Relaxed structures: Ti4CN3

Hydrostatic pressure was applied to Ti4CN3. The atoms and the lattice relaxed at each pressure.

Ti4CN3 (Pm-3m), relaxed in BLYP (Quantum ESPRESSO):
{"group": "Pm-3m", "cell": {"a": 4.317}, "sites": [["C", "1a", 0, 0, 0], ["N", "3c", 0, 0.5, 0.5], ["Ti", "1b", 0.5, 0.5, 0.5], ["Ti", "3d", 0, 0, 0.5]]}

Ti4CN3 (Pm-3m), at 2.5 GPa, relaxed in PBEsol (our DFT code):
{"group": "Pm-3m", "cell": {"a": 4.213}, "sites": [["C", "1a", 0, 0, 0], ["N", "3c", 0, 0.5, 0.5], ["Ti", "1b", 0.5, 0.5, 0.5], ["Ti", "3d", 0, 0, 0.5]]}

Ti4CN3 (Pm-3m), at 2.5 GPa, relaxed in BLYP (Quantum ESPRESSO):
{"group": "Pm-3m", "cell": {"a": 4.303}, "sites": [["C", "1a", 0, 0, 0], ["N", "3c", 0, 0.5, 0.5], ["Ti", "1b", 0.5, 0.5, 0.5], ["Ti", "3d", 0, 0, 0.5]]}

Ti4CN3 (Pm-3m), at 2.5 GPa, relaxed in r2SCAN (our DFT code):
{"group": "Pm-3m", "cell": {"a": 4.242}, "sites": [["C", "1a", 0, 0, 0], ["N", "3c", 0, 0.5, 0.5], ["Ti", "1b", 0.5, 0.5, 0.5], ["Ti", "3d", 0, 0, 0.5]]}

Ti4CN3 (Pm-3m), at 5 GPa, relaxed in PBEsol (our DFT code):
{"group": "Pm-3m", "cell": {"a": 4.202}, "sites": [["C", "1a", 0, 0, 0], ["N", "3c", 0, 0.5, 0.5], ["Ti", "1b", 0.5, 0.5, 0.5], ["Ti", "3d", 0, 0, 0.5]]}

Ti4CN3 (Pm-3m), at 5 GPa, relaxed in BLYP (Quantum ESPRESSO):
{"group": "Pm-3m", "cell": {"a": 4.289}, "sites": [["C", "1a", 0, 0, 0], ["N", "3c", 0, 0.5, 0.5], ["Ti", "1b", 0.5, 0.5, 0.5], ["Ti", "3d", 0, 0, 0.5]]}

Ti4CN3 (Pm-3m), at 5 GPa, relaxed in r2SCAN (our DFT code):
{"group": "Pm-3m", "cell": {"a": 4.23}, "sites": [["C", "1a", 0, 0, 0], ["N", "3c", 0, 0.5, 0.5], ["Ti", "1b", 0.5, 0.5, 0.5], ["Ti", "3d", 0, 0, 0.5]]}

Ti4CN3 (Pm-3m), at 7.5 GPa, relaxed in PBEsol (our DFT code):
{"group": "Pm-3m", "cell": {"a": 4.191}, "sites": [["C", "1a", 0, 0, 0], ["N", "3c", 0, 0.5, 0.5], ["Ti", "1b", 0.5, 0.5, 0.5], ["Ti", "3d", 0, 0, 0.5]]}

Ti4CN3 (Pm-3m), at 7.5 GPa, relaxed in BLYP (Quantum ESPRESSO):
{"group": "Pm-3m", "cell": {"a": 4.276}, "sites": [["C", "1a", 0, 0, 0], ["N", "3c", 0, 0.5, 0.5], ["Ti", "1b", 0.5, 0.5, 0.5], ["Ti", "3d", 0, 0, 0.5]]}

Ti4CN3 (Pm-3m), at 7.5 GPa, relaxed in r2SCAN (our DFT code):
{"group": "Pm-3m", "cell": {"a": 4.219}, "sites": [["C", "1a", 0, 0, 0], ["N", "3c", 0, 0.5, 0.5], ["Ti", "1b", 0.5, 0.5, 0.5], ["Ti", "3d", 0, 0, 0.5]]}

Ti4CN3 (Pm-3m), at 10 GPa, relaxed in PBEsol (our DFT code):
{"group": "Pm-3m", "cell": {"a": 4.18}, "sites": [["C", "1a", 0, 0, 0], ["N", "3c", 0, 0.5, 0.5], ["Ti", "1b", 0.5, 0.5, 0.5], ["Ti", "3d", 0, 0, 0.5]]}

Ti4CN3 (Pm-3m), at 10 GPa, relaxed in BLYP (Quantum ESPRESSO):
{"group": "Pm-3m", "cell": {"a": 4.264}, "sites": [["C", "1a", 0, 0, 0], ["N", "3c", 0, 0.5, 0.5], ["Ti", "1b", 0.5, 0.5, 0.5], ["Ti", "3d", 0, 0, 0.5]]}

Ti4CN3 (Pm-3m), at 10 GPa, relaxed in r2SCAN (our DFT code):
{"group": "Pm-3m", "cell": {"a": 4.208}, "sites": [["C", "1a", 0, 0, 0], ["N", "3c", 0, 0.5, 0.5], ["Ti", "1b", 0.5, 0.5, 0.5], ["Ti", "3d", 0, 0, 0.5]]}
